Relaxed structures: Ti2Ge

In Ti2Ge, every Ti atom was replaced by Sc, Zr or Nb. Each began in the structure of Ti2Ge, and the atoms and the lattice relaxed within its symmetry.

Ti2Ge (P4/nmm), relaxed in rev-vdW-DF2 (VASP):
{"group": "P4/nmm", "origin": 2, "cell": {"a": 3.677, "c": 7.149}, "sites": [["Ge", "2c", 0.25, 0.25, 0.2757], ["Ti", "2a", 0.25, 0.75, 0], ["Ti", "2c", 0.25, 0.25, 0.6431]]}

Ti2Ge (P4/nmm), relaxed in r2SCAN-L (VASP):
{"group": "P4/nmm", "origin": 2, "cell": {"a": 3.71, "c": 7.123}, "sites": [["Ge", "2c", 0.25, 0.25, 0.2759], ["Ti", "2a", 0.25, 0.75, 0], ["Ti", "2c", 0.25, 0.25, 0.6456]]}

Ti2Ge (P4/nmm), relaxed in r2SCAN+rVV10 (our DFT code):
{"group": "P4/nmm", "origin": 2, "cell": {"a": 3.685, "c": 7.117}, "sites": [["Ge", "2c", 0.25, 0.25, 0.2752], ["Ti", "2a", 0.25, 0.75, 0], ["Ti", "2c", 0.25, 0.25, 0.644]]}

Ti2Ge (P4/nmm), relaxed in HSE12s (our DFT code):
{"group": "P4/nmm", "origin": 2, "cell": {"a": 3.701, "c": 7.054}, "sites": [["Ge", "2c", 0.25, 0.25, 0.2754], ["Ti", "2a", 0.25, 0.75, 0], ["Ti", "2c", 0.25, 0.25, 0.6463]]}

Sc2Ge (P4/nmm), relaxed in rev-vdW-DF2 (VASP):
{"group": "P4/nmm", "origin": 2, "cell": {"a": 4.043, "c": 7.456}, "sites": [["Ge", "2c", 0.25, 0.25, 0.2751], ["Sc", "2a", 0.25, 0.75, 0], ["Sc", "2c", 0.25, 0.25, 0.6485]]}

Sc2Ge (P4/nmm), relaxed in HSE12s (our DFT code):
{"group": "P4/nmm", "origin": 2, "cell": {"a": 4.084, "c": 7.457}, "sites": [["Ge", "2c", 0.25, 0.25, 0.2741], ["Sc", "2a", 0.25, 0.75, 0], ["Sc", "2c", 0.25, 0.25, 0.65]]}

Zr2Ge (P4/nmm), relaxed in rev-vdW-DF2 (VASP):
{"group": "P4/nmm", "origin": 2, "cell": {"a": 3.934, "c": 7.722}, "sites": [["Ge", "2c", 0.25, 0.25, 0.2757], ["Zr", "2a", 0.25, 0.75, 0], ["Zr", "2c", 0.25, 0.25, 0.6375]]}

Zr2Ge (P4/nmm), relaxed in r2SCAN-L (VASP):
{"group": "P4/nmm", "origin": 2, "cell": {"a": 3.965, "c": 7.726}, "sites": [["Ge", "2c", 0.25, 0.25, 0.2748], ["Zr", "2a", 0.25, 0.75, 0], ["Zr", "2c", 0.25, 0.25, 0.6384]]}

Zr2Ge (P4/nmm), relaxed in r2SCAN+rVV10 (our DFT code):
{"group": "P4/nmm", "origin": 2, "cell": {"a": 3.94, "c": 7.721}, "sites": [["Ge", "2c", 0.25, 0.25, 0.2749], ["Zr", "2a", 0.25, 0.75, 0], ["Zr", "2c", 0.25, 0.25, 0.6377]]}

Zr2Ge (P4/nmm), relaxed in HSE06 (our DFT code):
{"group": "P4/nmm", "origin": 2, "cell": {"a": 3.952, "c": 7.697}, "sites": [["Ge", "2c", 0.25, 0.25, 0.2739], ["Zr", "2a", 0.25, 0.75, 0], ["Zr", "2c", 0.25, 0.25, 0.6385]]}

Zr2Ge (P4/nmm), relaxed in HSE12s (our DFT code):
{"group": "P4/nmm", "origin": 2, "cell": {"a": 3.958, "c": 7.688}, "sites": [["Ge", "2c", 0.25, 0.25, 0.2738], ["Zr", "2a", 0.25, 0.75, 0], ["Zr", "2c", 0.25, 0.25, 0.6388]]}

Nb2Ge (P4/nmm), relaxed in PBEsol (our DFT code):
{"group": "P4/nmm", "origin": 2, "cell": {"a": 3.727, "c": 7.267}, "sites": [["Ge", "2c", 0.25, 0.25, 0.2764], ["Nb", "2a", 0.25, 0.75, 0], ["Nb", "2c", 0.25, 0.25, 0.6403]]}

Nb2Ge (P4/nmm), relaxed in rev-vdW-DF2 (VASP):
{"group": "P4/nmm", "origin": 2, "cell": {"a": 3.749, "c": 7.303}, "sites": [["Ge", "2c", 0.25, 0.25, 0.2767], ["Nb", "2a", 0.25, 0.75, 0], ["Nb", "2c", 0.25, 0.25, 0.6404]]}

Nb2Ge (P4/nmm), relaxed in r2SCAN+rVV10 (our DFT code):
{"group": "P4/nmm", "origin": 2, "cell": {"a": 3.746, "c": 7.297}, "sites": [["Ge", "2c", 0.25, 0.25, 0.2762], ["Nb", "2a", 0.25, 0.75, 0], ["Nb", "2c", 0.25, 0.25, 0.6394]]}

Nb2Ge (P4/nmm), relaxed in HSE06 (our DFT code):
{"group": "P4/nmm", "origin": 2, "cell": {"a": 3.741, "c": 7.278}, "sites": [["Ge", "2c", 0.25, 0.25, 0.2758], ["Nb", "2a", 0.25, 0.75, 0], ["Nb", "2c", 0.25, 0.25, 0.6387]]}

Nb2Ge (P4/nmm), relaxed in HSE12s (our DFT code):
{"group": "P4/nmm", "origin": 2, "cell": {"a": 3.739, "c": 7.267}, "sites": [["Ge", "2c", 0.25, 0.25, 0.2755], ["Nb", "2a", 0.25, 0.75, 0], ["Nb", "2c", 0.25, 0.25, 0.6384]]}

Sc2Ge (P4/nmm), held on the lattice of Ti2Ge, relaxed in r2SCAN (our DFT code):
{"group": "P4/nmm", "origin": 2, "cell": {"a": 3.697, "c": 7.128}, "sites": [["Ge", "2c", 0.25, 0.25, 0.2797], ["Sc", "2a", 0.25, 0.75, 0], ["Sc", "2c", 0.25, 0.25, 0.6457]]}

Sc2Ge (P4/nmm), held on the lattice of Ti2Ge, relaxed in PBEsol (our DFT code):
{"group": "P4/nmm", "origin": 2, "cell": {"a": 3.652, "c": 7.117}, "sites": [["Ge", "2c", 0.25, 0.25, 0.2797], ["Sc", "2a", 0.25, 0.75, 0], ["Sc", "2c", 0.25, 0.25, 0.644]]}

Sc2Ge (P4/nmm), held on the lattice of Ti2Ge, relaxed in rev-vdW-DF2 (VASP):
{"group": "P4/nmm", "origin": 2, "cell": {"a": 3.677, "c": 7.148}, "sites": [["Ge", "2c", 0.25, 0.25, 0.2808], ["Sc", "2a", 0.25, 0.75, 0], ["Sc", "2c", 0.25, 0.25, 0.6453]]}

Sc2Ge (P4/nmm), held on the lattice of Ti2Ge, relaxed in r2SCAN+rVV10 (our DFT code):
{"group": "P4/nmm", "origin": 2, "cell": {"a": 3.684, "c": 7.118}, "sites": [["Ge", "2c", 0.25, 0.25, 0.2799], ["Sc", "2a", 0.25, 0.75, 0], ["Sc", "2c", 0.25, 0.25, 0.6455]]}

Sc2Ge (P4/nmm), held on the lattice of Ti2Ge, relaxed in HSE06 (our DFT code):
{"group": "P4/nmm", "origin": 2, "cell": {"a": 3.694, "c": 7.083}, "sites": [["Ge", "2c", 0.25, 0.25, 0.2795], ["Sc", "2a", 0.25, 0.75, 0], ["Sc", "2c", 0.25, 0.25, 0.6469]]}

Sc2Ge (P4/nmm), held on the lattice of Ti2Ge, relaxed in HSE12s (our DFT code):
{"group": "P4/nmm", "origin": 2, "cell": {"a": 3.701, "c": 7.054}, "sites": [["Ge", "2c", 0.25, 0.25, 0.2789], ["Sc", "2a", 0.25, 0.75, 0], ["Sc", "2c", 0.25, 0.25, 0.6466]]}
